Relaxed structures: YSc2AlN4

One point defect at a time was put into YSc2AlN4: Y vacancy (site 1 of 2); Al-on-Y antisite (site 2 of 2). The perfect cell has 32 atoms. Its lattice was held, and the atoms relaxed.

A neutral Y vacancy (site 1 of 2) in YSc2AlN4 (P2), 32-atom cell, relaxed in PBE (Quantum ESPRESSO):
31
Lattice="0.0068 0 6.5338 4.4203 6.5816 -3.2623 -4.4203 6.5816 3.2623" pbc="T T T"
Sc 2.21 8.14 -1.631
Sc 0.131 6.482 -0.052
Al 4.298 6.497 -0.052
N 2.013 9.859 0.031
Al 0.021 2.886 0.071
N 1.973 3.169 0.124
N 2.302 6.726 0.084
N -0.018 8.281 1.511
N -0.03 1.624 1.625
Y -2.21 4.921 1.631
Sc 2.214 4.977 1.636
Sc -2.21 8.137 1.631
Sc 2.214 8.244 1.636
N 0.096 5.169 1.756
N 0.126 11.788 1.759
Y -0.147 9.949 3.142
N 2.125 6.726 3.188
Al 0.129 6.497 3.323
Sc 4.296 6.482 3.323
N -2.155 6.626 3.284
Y 0.154 3.368 3.392
N -0.12 5.207 4.775
N -0.089 11.751 4.778
Sc -2.207 5.005 4.898
Sc -2.207 8.15 4.898
N 0.036 8.205 4.909
N 0.025 1.699 5.023
N -1.967 9.751 6.41
N -2.006 3.277 6.503
N -2.259 6.626 6.512
Al -0.014 9.468 6.463

A neutral Al-on-Y antisite (site 2 of 2) in YSc2AlN4 (P2), 32-atom cell, relaxed in PBE (Quantum ESPRESSO):
32
Lattice="0.0068 0 6.5338 4.4203 6.5816 -3.2623 -4.4203 6.5816 3.2623" pbc="T T T"
Y 2.289 4.912 -1.619
Sc -0.001 6.431 0.025
N 2.256 6.686 0.008
Al -0.023 9.463 0.029
N 1.96 9.831 0.037
Al 0.279 3.112 0.212
N 0.071 4.726 1.292
N 0.003 1.711 1.609
Sc 2.314 4.95 1.625
N -0.047 8.282 1.625
N 0.046 11.856 1.635
Sc -2.195 8.153 1.679
Sc 2.159 8.231 1.717
N 2.045 6.663 3.249
N 1.85 9.841 3.227
Al -0.01 13.026 3.169
Y -0.012 3.309 3.33
N -2.095 6.659 3.273
Al -0.056 9.529 3.255
N -2.05 9.816 3.328
Al -0.031 6.67 3.555
N -0.083 5.181 4.758
N -0.092 11.968 4.8
Sc -2.334 4.894 4.928
Sc 2.192 8.197 4.913
N -0.013 8.252 4.877
Sc -2.189 8.165 4.957
N 0.017 1.958 5.201
Sc 0.009 0.085 6.523
N -2.285 6.653 6.527
N -1.983 9.844 6.487
Y -2.325 4.876 8.127
